Relaxed structures: HfV3In2C2

In HfV3In2C2, one V atom in 12 (site 3 of 3) was replaced by Ti or Mo. All runs used one cell of 32 atoms, in which the atoms and the lattice relaxed.

HfV3In2C2 (P3m1), relaxed in r2SCAN+SOC:
{"group": "P3m1", "cell": {"a": 3.089, "c": 13.849}, "sites": [["C", "1b", "1/3", "2/3", 0.0962], ["C", "1b", "1/3", "2/3", 0.576], ["Hf", "1a", 0, 0, 0.9989], ["In", "1a", 0, 0, 0.3363], ["In", "1c", "2/3", "1/3", 0.8143], ["V", "1a", 0, 0, 0.6476], ["V", "1c", "2/3", "1/3", 0.1702], ["V", "1c", "2/3", "1/3", 0.5039]]}

HfV3In2C2 (P3m1), relaxed in HSE06:
{"group": "P3m1", "cell": {"a": 3.084, "c": 13.766}, "sites": [["C", "1c", "2/3", "1/3", 0.4243], ["C", "1c", "2/3", "1/3", 0.9024], ["Hf", "1a", 0, 0, 0.0012], ["In", "1a", 0, 0, 0.6631], ["In", "1b", "1/3", "2/3", 0.1874], ["V", "1a", 0, 0, 0.3553], ["V", "1b", "1/3", "2/3", 0.4938], ["V", "1b", "1/3", "2/3", 0.829]]}

HfV3In2C2 (P3m1), relaxed in HISS:
{"group": "P3m1", "cell": {"a": 3.075, "c": 13.697}, "sites": [["C", "1c", "2/3", "1/3", 0.0983], ["C", "1c", "2/3", "1/3", 0.5758], ["Hf", "1a", 0, 0, 0.9986], ["In", "1a", 0, 0, 0.3367], ["In", "1b", "1/3", "2/3", 0.8123], ["V", "1a", 0, 0, 0.6435], ["V", "1b", "1/3", "2/3", 0.1711], ["V", "1b", "1/3", "2/3", 0.5071]]}

Ti substituting for V (site 3 of 3) in HfV3In2C2 (P3m1), 1 in 12, relaxed in r2SCAN:
{"group": "P3m1", "cell": {"a": 6.198, "c": 13.88}, "sites": [["C", "1c", "2/3", "1/3", 0.4234], ["C", "1c", "2/3", "1/3", 0.9036], ["C", "3d", 0.1663, 0.3327, 0.4237], ["C", "3d", 0.1689, 0.3377, 0.9053], ["Hf", "1b", "1/3", "2/3", 0.0033], ["Hf", "3d", 0.3336, 0.1668, 0.0015], ["In", "1a", 0, 0, 0.1859], ["In", "1b", "1/3", "2/3", 0.6641], ["In", "3d", 0.3371, 0.1686, 0.6615], ["In", "3d", 0.5003, 0.0007, 0.1864], ["Ti", "1a", 0, 0, 0.8262], ["V", "1a", 0, 0, 0.4963], ["V", "1b", "1/3", "2/3", 0.3523], ["V", "3d", 0.0021, 0.5011, 0.8311], ["V", "3d", 0.3329, 0.1665, 0.3527], ["V", "3d", 0.5, 0, 0.4947]]}

Ti substituting for V (site 3 of 3) in HfV3In2C2 (P3m1), 1 in 12, relaxed in PBEsol:
{"group": "P3m1", "cell": {"a": 6.139, "c": 13.827}, "sites": [["C", "1c", "2/3", "1/3", 0.4237], ["C", "1c", "2/3", "1/3", 0.9034], ["C", "3d", 0.1664, 0.3329, 0.4239], ["C", "3d", 0.1688, 0.3377, 0.9052], ["Hf", "1b", "1/3", "2/3", 0.0032], ["Hf", "3d", 0.3336, 0.1668, 0.0012], ["In", "1a", 0, 0, 0.1858], ["In", "1b", "1/3", "2/3", 0.6642], ["In", "3d", 0.3369, 0.1685, 0.6618], ["In", "3d", 0.5003, 0.0006, 0.1862], ["Ti", "1a", 0, 0, 0.826], ["V", "1a", 0, 0, 0.4973], ["V", "1b", "1/3", "2/3", 0.3514], ["V", "3d", 0.0001, 0.5001, 0.4961], ["V", "3d", 0.0025, 0.5013, 0.8307], ["V", "3d", 0.3331, 0.1665, 0.3518]]}

Ti substituting for V (site 3 of 3) in HfV3In2C2 (P3m1), 1 in 12, relaxed in r2SCAN+SOC:
{"group": "P3m1", "cell": {"a": 6.198, "c": 13.87}, "sites": [["C", "1c", "2/3", "1/3", 0.4234], ["C", "1c", "2/3", "1/3", 0.9037], ["C", "3d", 0.1663, 0.3327, 0.4237], ["C", "3d", 0.1689, 0.3377, 0.9055], ["Hf", "1b", "1/3", "2/3", 0.0033], ["Hf", "3d", 0.3337, 0.1668, 0.0014], ["In", "1a", 0, 0, 0.1858], ["In", "1b", "1/3", "2/3", 0.6641], ["In", "3d", 0.3372, 0.1686, 0.6616], ["In", "3d", 0.5003, 0.0007, 0.1863], ["Ti", "1a", 0, 0, 0.8263], ["V", "1a", 0, 0, 0.4963], ["V", "1b", "1/3", "2/3", 0.3522], ["V", "3d", 0, 0.5, 0.4947], ["V", "3d", 0.0023, 0.5012, 0.8312], ["V", "3d", 0.333, 0.1665, 0.3526]]}

Ti substituting for V (site 3 of 3) in HfV3In2C2 (P3m1), 1 in 12, relaxed in HSE06:
{"group": "P3m1", "cell": {"a": 6.185, "c": 13.806}, "sites": [["C", "1c", "2/3", "1/3", 0.4235], ["C", "1c", "2/3", "1/3", 0.902], ["C", "3d", 0.1663, 0.3325, 0.4242], ["C", "3d", 0.1692, 0.3384, 0.9041], ["Hf", "1b", "1/3", "2/3", 0.0034], ["Hf", "3d", 0.3337, 0.1668, 0.0012], ["In", "1a", 0, 0, 0.187], ["In", "1b", "1/3", "2/3", 0.6638], ["In", "3d", 0.3369, 0.1685, 0.6611], ["In", "3d", 0.5005, 0.001, 0.1879], ["Ti", "1a", 0, 0, 0.8257], ["V", "1a", 0, 0, 0.495], ["V", "1b", "1/3", "2/3", 0.3546], ["V", "3d", 0.0026, 0.5013, 0.8304], ["V", "3d", 0.3327, 0.1663, 0.3553], ["V", "3d", 0.5001, 0.0002, 0.4928]]}

Ti substituting for V (site 3 of 3) in HfV3In2C2 (P3m1), 1 in 12, relaxed in HISS:
{"group": "P3m1", "cell": {"a": 6.163, "c": 13.742}, "sites": [["C", "1c", "2/3", "1/3", 0.4234], ["C", "1c", "2/3", "1/3", 0.9013], ["C", "3d", 0.1659, 0.3318, 0.4242], ["C", "3d", 0.1694, 0.3388, 0.9035], ["Hf", "1b", "1/3", "2/3", 0.0039], ["Hf", "3d", 0.3337, 0.1668, 0.0015], ["In", "1a", 0, 0, 0.1872], ["In", "1b", "1/3", "2/3", 0.664], ["In", "3d", 0.337, 0.1685, 0.661], ["In", "3d", 0.5004, 0.0008, 0.1883], ["Ti", "1a", 0, 0, 0.8255], ["V", "1a", 0, 0, 0.4949], ["V", "1b", "1/3", "2/3", 0.3552], ["V", "3d", 0.0025, 0.5012, 0.8303], ["V", "3d", 0.333, 0.1665, 0.3563], ["V", "3d", 0.5001, 0.0001, 0.4919]]}

Mo substituting for V (site 3 of 3) in HfV3In2C2 (P3m1), 1 in 12, relaxed in r2SCAN:
{"group": "P3m1", "cell": {"a": 6.201, "c": 13.852}, "sites": [["C", "1c", "2/3", "1/3", 0.4236], ["C", "1c", "2/3", "1/3", 0.9049], ["C", "3d", 0.1667, 0.3335, 0.4234], ["C", "3d", 0.1692, 0.3384, 0.9061], ["Hf", "1b", "1/3", "2/3", 0.0022], ["Hf", "3d", 0.3339, 0.1669, 0.0016], ["In", "1a", 0, 0, 0.1859], ["In", "1b", "1/3", "2/3", 0.6634], ["In", "3d", 0.3363, 0.1681, 0.6619], ["In", "3d", 0.5002, 0.0003, 0.1862], ["Mo", "1a", 0, 0, 0.8271], ["V", "1a", 0, 0, 0.4946], ["V", "1b", "1/3", "2/3", 0.3525], ["V", "3d", 0.0003, 0.5002, 0.4951], ["V", "3d", 0.3334, 0.1667, 0.3525], ["V", "3d", 0.5006, 0.0012, 0.8306]]}

Mo substituting for V (site 3 of 3) in HfV3In2C2 (P3m1), 1 in 12, relaxed in PBEsol:
{"group": "P3m1", "cell": {"a": 6.141, "c": 13.803}, "sites": [["C", "1c", "2/3", "1/3", 0.4237], ["C", "1c", "2/3", "1/3", 0.9047], ["C", "3d", 0.1667, 0.3334, 0.4236], ["C", "3d", 0.1691, 0.3383, 0.9058], ["Hf", "1b", "1/3", "2/3", 0.0021], ["Hf", "3d", 0.334, 0.167, 0.0014], ["In", "1a", 0, 0, 0.1856], ["In", "1b", "1/3", "2/3", 0.6637], ["In", "3d", 0.3362, 0.1681, 0.6621], ["In", "3d", 0.5002, 0.0004, 0.1859], ["Mo", "1a", 0, 0, 0.8271], ["V", "1a", 0, 0, 0.4961], ["V", "1b", "1/3", "2/3", 0.3515], ["V", "3d", 0.0003, 0.5001, 0.4964], ["V", "3d", 0.3334, 0.1667, 0.3515], ["V", "3d", 0.5005, 0.0011, 0.8304]]}

Mo substituting for V (site 3 of 3) in HfV3In2C2 (P3m1), 1 in 12, relaxed in r2SCAN+SOC:
{"group": "P3m1", "cell": {"a": 6.199, "c": 13.846}, "sites": [["C", "1c", "2/3", "1/3", 0.4235], ["C", "1c", "2/3", "1/3", 0.9051], ["C", "3d", 0.1667, 0.3335, 0.4234], ["C", "3d", 0.1692, 0.3384, 0.9062], ["Hf", "1b", "1/3", "2/3", 0.0022], ["Hf", "3d", 0.3339, 0.1669, 0.0016], ["In", "1a", 0, 0, 0.1857], ["In", "1b", "1/3", "2/3", 0.6635], ["In", "3d", 0.3363, 0.1681, 0.662], ["In", "3d", 0.5002, 0.0003, 0.186], ["Mo", "1a", 0, 0, 0.8272], ["V", "1a", 0, 0, 0.4947], ["V", "1b", "1/3", "2/3", 0.3524], ["V", "3d", 0.0003, 0.5002, 0.4951], ["V", "3d", 0.3334, 0.1667, 0.3524], ["V", "3d", 0.5006, 0.0011, 0.8307]]}

Mo substituting for V (site 3 of 3) in HfV3In2C2 (P3m1), 1 in 12, relaxed in HSE06:
{"group": "P3m1", "cell": {"a": 6.194, "c": 13.76}, "sites": [["C", "1c", "2/3", "1/3", 0.4238], ["C", "1c", "2/3", "1/3", 0.9041], ["C", "3d", 0.1667, 0.3333, 0.4235], ["C", "3d", 0.1696, 0.3393, 0.9053], ["Hf", "1b", "1/3", "2/3", 0.0023], ["Hf", "3d", 0.3337, 0.1668, 0.0012], ["In", "1a", 0, 0, 0.1871], ["In", "1b", "1/3", "2/3", 0.6632], ["In", "3d", 0.3367, 0.1683, 0.6615], ["In", "3d", 0.5002, 0.0003, 0.1875], ["Mo", "1a", 0, 0, 0.8265], ["V", "1a", 0, 0, 0.4925], ["V", "1b", "1/3", "2/3", 0.3552], ["V", "3d", 0.0005, 0.5003, 0.4927], ["V", "3d", 0.3335, 0.1668, 0.3553], ["V", "3d", 0.5006, 0.0012, 0.8302]]}

Mo substituting for V (site 3 of 3) in HfV3In2C2 (P3m1), 1 in 12, relaxed in HISS:
{"group": "P3m1", "cell": {"a": 6.172, "c": 13.699}, "sites": [["C", "1c", "2/3", "1/3", 0.4236], ["C", "1c", "2/3", "1/3", 0.9036], ["C", "3d", 0.1664, 0.3329, 0.4233], ["C", "3d", 0.1698, 0.3396, 0.9049], ["Hf", "1b", "1/3", "2/3", 0.003], ["Hf", "3d", 0.3334, 0.1667, 0.0018], ["In", "1a", 0, 0, 0.1875], ["In", "1b", "1/3", "2/3", 0.6632], ["In", "3d", 0.337, 0.1685, 0.6614], ["In", "3d", 0.5001, 0.0003, 0.1878], ["Mo", "1a", 0, 0, 0.8265], ["V", "1a", 0, 0, 0.4918], ["V", "1b", "1/3", "2/3", 0.3562], ["V", "3d", 0.0005, 0.5003, 0.4916], ["V", "3d", 0.3336, 0.1668, 0.3562], ["V", "3d", 0.5006, 0.0013, 0.8299]]}
